Relaxed structures: LiBr

Hydrostatic pressure was applied to LiBr. The atoms and the lattice relaxed at each pressure.

LiBr (Fm-3m), relaxed in PW91 (Quantum ESPRESSO):
{"group": "Fm-3m", "cell": {"a": 5.509}, "sites": [["Br", "4b", 0, 0, 0.5], ["Li", "4a", 0, 0, 0]]}

LiBr (Fm-3m), relaxed in PBE+D4 (CP2K):
{"group": "Fm-3m", "cell": {"a": 5.427}, "sites": [["Br", "4b", 0, 0, 0.5], ["Li", "4a", 0, 0, 0]]}

LiBr (Fm-3m), at 1.5 GPa, relaxed in PW91 (Quantum ESPRESSO):
{"group": "Fm-3m", "cell": {"a": 5.415}, "sites": [["Br", "4b", 0, 0, 0.5], ["Li", "4a", 0, 0, 0]]}

LiBr (Fm-3m), at 1.5 GPa, relaxed in rSCAN (GPAW):
{"group": "Fm-3m", "cell": {"a": 5.401}, "sites": [["Br", "4b", 0, 0, 0.5], ["Li", "4a", 0, 0, 0]]}

LiBr (Fm-3m), at 1.5 GPa, relaxed in PBE+D4 (CP2K):
{"group": "Fm-3m", "cell": {"a": 5.344}, "sites": [["Br", "4b", 0, 0, 0.5], ["Li", "4a", 0, 0, 0]]}

LiBr (Fm-3m), at 3 GPa, relaxed in r2SCAN (VASP):
{"group": "Fm-3m", "cell": {"a": 5.306}, "sites": [["Br", "4b", 0, 0, 0.5], ["Li", "4a", 0, 0, 0]]}

LiBr (Fm-3m), at 3 GPa, relaxed in PW91 (Quantum ESPRESSO):
{"group": "Fm-3m", "cell": {"a": 5.339}, "sites": [["Br", "4b", 0, 0, 0.5], ["Li", "4a", 0, 0, 0]]}

LiBr (Fm-3m), at 3 GPa, relaxed in rSCAN (GPAW):
{"group": "Fm-3m", "cell": {"a": 5.329}, "sites": [["Br", "4b", 0, 0, 0.5], ["Li", "4a", 0, 0, 0]]}

LiBr (Fm-3m), at 3 GPa, relaxed in PBE+D4 (CP2K):
{"group": "Fm-3m", "cell": {"a": 5.276}, "sites": [["Br", "4b", 0, 0, 0.5], ["Li", "4a", 0, 0, 0]]}

LiBr (Fm-3m), at 6 GPa, relaxed in r2SCAN (VASP):
{"group": "Fm-3m", "cell": {"a": 5.192}, "sites": [["Br", "4b", 0, 0, 0.5], ["Li", "4a", 0, 0, 0]]}

LiBr (Fm-3m), at 6 GPa, relaxed in PW91 (Quantum ESPRESSO):
{"group": "Fm-3m", "cell": {"a": 5.219}, "sites": [["Br", "4b", 0, 0, 0.5], ["Li", "4a", 0, 0, 0]]}

LiBr (Fm-3m), at 6 GPa, relaxed in rSCAN (GPAW):
{"group": "Fm-3m", "cell": {"a": 5.215}, "sites": [["Br", "4b", 0, 0, 0.5], ["Li", "4a", 0, 0, 0]]}

LiBr (Fm-3m), at 6 GPa, relaxed in PBE+D4 (CP2K):
{"group": "Fm-3m", "cell": {"a": 5.167}, "sites": [["Br", "4b", 0, 0, 0.5], ["Li", "4a", 0, 0, 0]]}
